Mn4Co11Si5 (R-3m)

The starting structure is that of Mn4Co11Ge5 (R-3m), with Ge replaced by Si.

VASP relaxed the atoms and the lattice in PBE, with PBE PAW potentials (Si, Mn_pv, Co), a 520 eV cutoff, Gaussian smearing of 0.1 eV and 8×8×8 k-points along the computed cell's own vectors. The spins are collinear and spin–orbit coupling is left out, so no moment has an orbital part. An atom's moment is the part within a sphere round it, so the atoms' moments needn't add up to the cell's. In a test, such moments on V to Ni lay typically 0.2 to 0.4 μB from measured ordered moments.

Computing times, on virtual CPUs of a shared Intel Xeon server
Method | k-points | Work | Runs | Total CPU time
PBE (VASP) | 8×8×8 | 1 cell of 20 atoms, relaxed | 2 | 3.7 h
A total includes any relaxation, mostly from another method's geometry, and further runs for band edges, spin states, other properties or references, whose cells and meshes can differ.

The PBE formation energy is against the pure elements, each relaxed by the same method, and has no fitted corrections. In a test on known compounds, such values lay typically 0.05 eV per atom from measured enthalpies, and over 0.18 in one case of ten. It doesn't show whether the crystal is stable against other compounds.

Property | Method and value
Net spin moment of the 20-atom cell | PBE gives 23.78 μB
Formation energy | PBE gives −0.408 eV/atom
Volume | PBE gives 11.07 Å³ per atom

In PBE the state given has parallel spins, and no gap or one of under 0.1 eV. Its spins started with sizes of 4 μB on Mn and 2.5 μB on Co. The crystal was relaxed from a start with parallel spins. No other order was tried, so the true one is left open. The relaxation kept the symmetry of the atoms and their starting spins. Any distortions of under 0.02 Å were then averaged out.

The crystal is trigonal (R-3m). Its 20-atom cell in fractional coordinates:
a, b, c = 3.97, 3.97, 16.376 Å; α, β, γ = 96.96°, 96.96°, 60°
Si 0.9002 0.9002 0.7006
Si 0.0998 0.0998 0.2994
Si 0.5 0.5 0.5
Si 0.3002 0.3002 0.9006
Si 0.6998 0.6998 0.0994
Mn 0.3996 0.3996 0.1989
Mn 0.7999 0.7999 0.3997
Mn 0.2001 0.2001 0.6003
Mn 0.6004 0.6004 0.8011
Co 0.2501 0.2501 0.7504
Co 0.4498 0.4498 0.3495
Co 0.85 0.85 0.55
Co 0.6504 0.6504 0.9513
Co 0.0495 0.0495 0.1484
Co 0.9505 0.9505 0.8516
Co 0.15 0.15 0.45
Co 0.5502 0.5502 0.6505
Co 0.3496 0.3496 0.0487
Co 0.7499 0.7499 0.2496
Co 0 0 0

Spin moments in μB, in the same order of atoms:
PBE: −0.03 −0.03 −0.03 −0.02 −0.02 2.99 2.98 2.98 2.99 1.03 1.04 1.03 1.15 1.08 1.08 1.03 1.04 1.15 1.03 1.46